Crystal record: Al5GaP2As4 (Cm)

This crystal was modelled from Ga3PAs2 (Imm2; itself made from GaAs by substitution) by replacing 83.3% of the Ga by Al in an ordered pattern.

How was it computed?
We optimised the atoms and lattice with plane-wave PBEsol in VASP, keeping the symmetry. We then ran the hybrid HSE06@PBE (GPAW) on the result. For comparison we relaxed it with the machine-learned potential PET-OMat-S.

Computing times, on virtual CPUs of a shared server
Method | k-points | One run
PBEsol (VASP) | 4×4×4 | not given
r2SCAN (GPAW) | 4×4×4 | 2.3 min on 2 CPUs
HSE06@PBE (GPAW) | 3×2×3 | 76 s on 2 CPUs
PET-OMat-S | n/a | under 1 s on 1 CPU
One run is the wall time to compute the 12-atom cell from scratch, at fixed geometry with those k-points, plus any analysis of its bands, orbitals and charges, which differs between methods.

The HSE06@PBE k-mesh misses a band edge, which was reached by a step of 0.35 eV along the PBEsol bands. The formation energy's elemental references include orthorhombic P.

Where are the atoms?
The crystal is monoclinic (Cm). Its primitive cell in extended XYZ format, in Å:
12
Lattice="-3.9637 0 -5.6058 -3.9634 0 5.6056 1.9819 5.9455 2.8029" pbc="T T T"
P -3.958 0 4.196
P -3.969 0 -1.41
Al -1.985 4.016 2.772
Al -5.941 4.019 2.772
Al -3.959 1.927 5.575
Al -3.967 1.929 -0.031
Al -1.982 0 -2.738
Ga -5.946 0 -2.746
As -3.964 3.972 4.212
As -3.963 3.973 -1.4
As -1.981 1.972 1.402
As -5.946 1.974 1.409

What does the calculation predict?
Method | Band gap (eV) | Formation energy (eV/atom) | Volume per atom (Å³) | Bulk modulus (GPa)
PBEsol | 1.32 | −0.451 | 22.02 | n/a
HSE06@PBE | 2.10 | n/a | n/a | n/a
PET-OMat-S | n/a | −0.496 | 22.63 | 70

In PBEsol the gap is indirect; the valence edge is mainly As p.

What is known of its stability?
At 0 K, PET-OMat-S finds no imaginary vibration at the zone centre. Its PBEsol energy of mixing from Ga3PAs2 and Al3PAs2 in the Imm2 structure is +4 meV/atom.